CoNi4Si10 (C2/m)

The starting structure is that of NiSi2 (Fm-3m), with 1/5 of the Ni replaced by Co in one ordered arrangement.

Method
The geometry is from PBE (VASP, 450 eV cutoff) under symmetry constraints. Values from the machine-learned potential MACE-MPA-0 follow a separate relaxation.

Computing times, on virtual CPUs of a shared server
Method | k-points | One run
PBE (VASP) | 8×8×8 | 4.3 min on 8 CPUs
MACE-MPA-0 | n/a | under 1 s on 1 CPU
One run is the wall time to compute the 15-atom cell from scratch, at fixed geometry with those k-points, plus any analysis of its bands, orbitals and charges, which differs between methods.

The density of states is a broadened average over interpolated bands, and can be 20% or more from the value at the Fermi level itself. The properties listed below are for a state with no moment on Co or Ni.

Structure
The crystal is monoclinic (C2/m). Its primitive cell in POSCAR format:
CoNi4Si10
1.0
0 -3.8386 0
-6.3577 1.9193 0.0083
-1.7232 1.9193 -8.1305
Si Co Ni
10 1 4
Direct
0.2992 0.15 0.4485
0.3019 0.6539 0.95
0.9016 0.9502 0.8529
0.9005 0.453 0.3481
0.5013 0.7545 0.248
0.4987 0.2455 0.752
0.0995 0.547 0.6519
0.0984 0.0498 0.1471
0.6981 0.3461 0.05
0.7008 0.85 0.5515
0.5 0 0
0.3009 0.4019 0.1999
0.899 0.2003 0.5977
0.101 0.7997 0.4023
0.6991 0.5981 0.8001

Stability
At 0 K, MACE-MPA-0 finds no imaginary vibration in a supercell of 60 atoms.

Properties
Formation energy (eV/atom): PBE gives −0.393, MACE-MPA-0 gives −0.395
Volume per atom (Å³): PBE gives 13.23, MACE-MPA-0 gives 13.32
Bulk modulus (GPa): MACE-MPA-0 gives 176
Density of states within 0.4 eV of E_F (states/eV per atom): PBE gives 0.24

It has no band gap in PBE. Local-orbital vdW-DF2 in the program SIESTA disagrees on the formation energy, giving −0.070 eV/atom.